Tetragonal InPbTe2 from first principles

This crystal was built from InPbS2 (Pmc21; itself made from InS by substitution) by replacing S by Te.

How was it computed?
Structure relaxed by PBEsol in the program GPAW. Relaxed separately: the machine-learned potential MACE-MPA-0 and r2SCAN (VASP).

Computing times, on virtual CPUs of a shared server
Method | k-points | One run
PBEsol (GPAW) | 9×9×6 | 3.2 min on 2 CPUs
r2SCAN (VASP) | 9×9×6 | not given
MACE-MPA-0 | n/a | under 1 s on 1 CPU
One run is the wall time to compute the 4-atom cell from scratch, at fixed geometry with those k-points, plus any analysis of its bands, orbitals and charges, which differs between methods.

The density of states is a broadened average over interpolated bands, and can be 20% or more from the value at the Fermi level itself. The Fermi velocity is from interpolated bands, which at times puts it 10 to 20% too low.

Where are the atoms?
data_InPbTe2
_symmetry_space_group_name_H-M 'P4/mmm'
_symmetry_Int_Tables_number 123
_cell_length_a 4.459
_cell_length_b 4.459
_cell_length_c 6.311
_cell_angle_alpha 90
_cell_angle_beta 90
_cell_angle_gamma 90
loop_
_atom_site_label
_atom_site_fract_x
_atom_site_fract_y
_atom_site_fract_z
Te1 0 0 0.5
Te2 0.5 0.5 0
In1 0 0 0
Pb1 0.5 0.5 0.5

What is known of its stability?
At 0 K, MACE-MPA-0 finds no imaginary vibration in a supercell of 32 atoms.

What does the calculation predict?
Property | Method and value
Formation energy (eV/atom) | PBEsol gives −0.294, MACE-MPA-0 gives −0.355
Volume per atom (Å³) | PBEsol gives 31.37, MACE-MPA-0 gives 33.52, r2SCAN gives 32.85
Bulk modulus (GPa) | MACE-MPA-0 gives 36
Density of states at E_F (states/eV per atom) | PBEsol gives 0.41, r2SCAN gives 0.38
Mean Fermi velocity (10⁵ m/s) | PBEsol gives 5.7, r2SCAN gives 5.8

It has no band gap in PBEsol, and the states at the Fermi level are mainly Te p and In s.